Relaxed structures: Cd6Hg2MgZnTe10

Biaxial strain was applied to Cd6Hg2MgZnTe10 in the (001) plane. Positive strain is tensile. Indices refer to the conventional cell of the ordered crystal (Pm). On the hexagonal axes of the simpler crystal in which Mg and Zn aren't told apart, (001) is of the type {0001}. The atoms and the rest of the lattice relaxed, so that the only stress is the imposed one.

Cd6Hg2MgZnTe10 (Pm), -2% biaxial strain in the (001) plane, relaxed in PBE (VASP):
{"group": "Pm", "cell": {"a": 7.891, "b": 4.56, "c": 19.411, "beta": 97.8}, "sites": [["Cd", "1a", 0.1981, 0, 0.5988], ["Cd", "1a", 0.6003, 0, 0.7987], ["Cd", "1a", 0.999, 0, 0.004], ["Cd", "1b", 0.0994, 0.5, 0.8015], ["Cd", "1b", 0.5029, 0.5, 0.0015], ["Cd", "1b", 0.6992, 0.5, 0.5957], ["Hg", "1a", 0.7991, 0, 0.391], ["Hg", "1b", 0.2966, 0.5, 0.3951], ["Mg", "1a", 0.3994, 0, 0.2002], ["Te", "1a", 0.1487, 0, 0.4506], ["Te", "1a", 0.3523, 0, 0.0545], ["Te", "1a", 0.551, 0, 0.6505], ["Te", "1a", 0.7579, 0, 0.2426], ["Te", "1a", 0.9502, 0, 0.8556], ["Te", "1b", 0.0493, 0.5, 0.6529], ["Te", "1b", 0.2387, 0.5, 0.246], ["Te", "1b", 0.4526, 0.5, 0.8533], ["Te", "1b", 0.6505, 0.5, 0.4473], ["Te", "1b", 0.8528, 0.5, 0.06], ["Zn", "1b", 0.9016, 0.5, 0.2]]}

Cd6Hg2MgZnTe10 (Pm), -1% biaxial strain in the (001) plane, relaxed in PBE (VASP):
{"group": "Pm", "cell": {"a": 7.971, "b": 4.606, "c": 19.27, "beta": 97.94}, "sites": [["Cd", "1a", 0.1989, 0, 0.5996], ["Cd", "1a", 0.6006, 0, 0.7996], ["Cd", "1a", 0.9996, 0, 0.0046], ["Cd", "1b", 0.0997, 0.5, 0.802], ["Cd", "1b", 0.5024, 0.5, 0.0023], ["Cd", "1b", 0.6993, 0.5, 0.5965], ["Hg", "1a", 0.7997, 0, 0.392], ["Hg", "1b", 0.2968, 0.5, 0.3958], ["Mg", "1a", 0.3999, 0, 0.2011], ["Te", "1a", 0.1489, 0, 0.45], ["Te", "1a", 0.3519, 0, 0.0541], ["Te", "1a", 0.551, 0, 0.65], ["Te", "1a", 0.7581, 0, 0.2421], ["Te", "1a", 0.9503, 0, 0.8548], ["Te", "1b", 0.0492, 0.5, 0.6521], ["Te", "1b", 0.238, 0.5, 0.2452], ["Te", "1b", 0.4521, 0.5, 0.8527], ["Te", "1b", 0.65, 0.5, 0.4467], ["Te", "1b", 0.8523, 0.5, 0.059], ["Zn", "1b", 0.9014, 0.5, 0.1999]]}

Cd6Hg2MgZnTe10 (Pm), +1% biaxial strain in the (001) plane, relaxed in PBE (VASP):
{"group": "Pm", "cell": {"a": 8.132, "b": 4.7, "c": 18.992, "beta": 98.21}, "sites": [["Cd", "1a", 0.0006, 0, 0.0056], ["Cd", "1a", 0.1999, 0, 0.6009], ["Cd", "1a", 0.6011, 0, 0.8012], ["Cd", "1b", 0.1005, 0.5, 0.8031], ["Cd", "1b", 0.502, 0.5, 0.0037], ["Cd", "1b", 0.7, 0.5, 0.5982], ["Hg", "1a", 0.8005, 0, 0.3938], ["Hg", "1b", 0.2975, 0.5, 0.3971], ["Mg", "1a", 0.3998, 0, 0.2025], ["Te", "1a", 0.1491, 0, 0.4488], ["Te", "1a", 0.3513, 0, 0.0531], ["Te", "1a", 0.5507, 0, 0.6489], ["Te", "1a", 0.7574, 0, 0.241], ["Te", "1a", 0.9503, 0, 0.8533], ["Te", "1b", 0.0493, 0.5, 0.6506], ["Te", "1b", 0.2364, 0.5, 0.2437], ["Te", "1b", 0.4517, 0.5, 0.8516], ["Te", "1b", 0.6495, 0.5, 0.4457], ["Te", "1b", 0.8516, 0.5, 0.0571], ["Zn", "1b", 0.9007, 0.5, 0.2001]]}

Cd6Hg2MgZnTe10 (Pm), +2% biaxial strain in the (001) plane, relaxed in PBE (VASP):
{"group": "Pm", "cell": {"a": 8.213, "b": 4.746, "c": 18.859, "beta": 98.35}, "sites": [["Cd", "1a", 0.0012, 0, 0.006], ["Cd", "1a", 0.1999, 0, 0.6016], ["Cd", "1a", 0.6008, 0, 0.8018], ["Cd", "1b", 0.1004, 0.5, 0.8036], ["Cd", "1b", 0.5023, 0.5, 0.0044], ["Cd", "1b", 0.6998, 0.5, 0.5989], ["Hg", "1a", 0.8005, 0, 0.3946], ["Hg", "1b", 0.2977, 0.5, 0.3979], ["Mg", "1a", 0.4004, 0, 0.2031], ["Te", "1a", 0.1489, 0, 0.4482], ["Te", "1a", 0.3513, 0, 0.0526], ["Te", "1a", 0.5501, 0, 0.6484], ["Te", "1a", 0.7579, 0, 0.2405], ["Te", "1a", 0.9497, 0, 0.8525], ["Te", "1b", 0.0488, 0.5, 0.6499], ["Te", "1b", 0.2367, 0.5, 0.2432], ["Te", "1b", 0.4511, 0.5, 0.851], ["Te", "1b", 0.6491, 0.5, 0.4452], ["Te", "1b", 0.8517, 0.5, 0.0564], ["Zn", "1b", 0.9017, 0.5, 0.2003]]}

Cd6Hg2MgZnTe10 (Pm), +2% biaxial strain in the (001) plane, other dimensions held, relaxed in PBE (VASP):
{"group": "Pm", "cell": {"a": 8.213, "b": 4.746, "c": 19.137, "beta": 98.23}, "sites": [["Cd", "1a", 0.0008, 0, 0.0054], ["Cd", "1a", 0.1995, 0, 0.6008], ["Cd", "1a", 0.6006, 0, 0.8012], ["Cd", "1b", 0.1003, 0.5, 0.803], ["Cd", "1b", 0.5024, 0.5, 0.0037], ["Cd", "1b", 0.6998, 0.5, 0.5985], ["Hg", "1a", 0.8003, 0, 0.394], ["Hg", "1b", 0.2979, 0.5, 0.3975], ["Mg", "1a", 0.3996, 0, 0.2021], ["Te", "1a", 0.149, 0, 0.4487], ["Te", "1a", 0.3514, 0, 0.0528], ["Te", "1a", 0.5502, 0, 0.6489], ["Te", "1a", 0.7577, 0, 0.2412], ["Te", "1a", 0.9498, 0, 0.8531], ["Te", "1b", 0.0492, 0.5, 0.6505], ["Te", "1b", 0.237, 0.5, 0.244], ["Te", "1b", 0.4514, 0.5, 0.8516], ["Te", "1b", 0.6496, 0.5, 0.446], ["Te", "1b", 0.852, 0.5, 0.057], ["Zn", "1b", 0.9017, 0.5, 0.2]]}
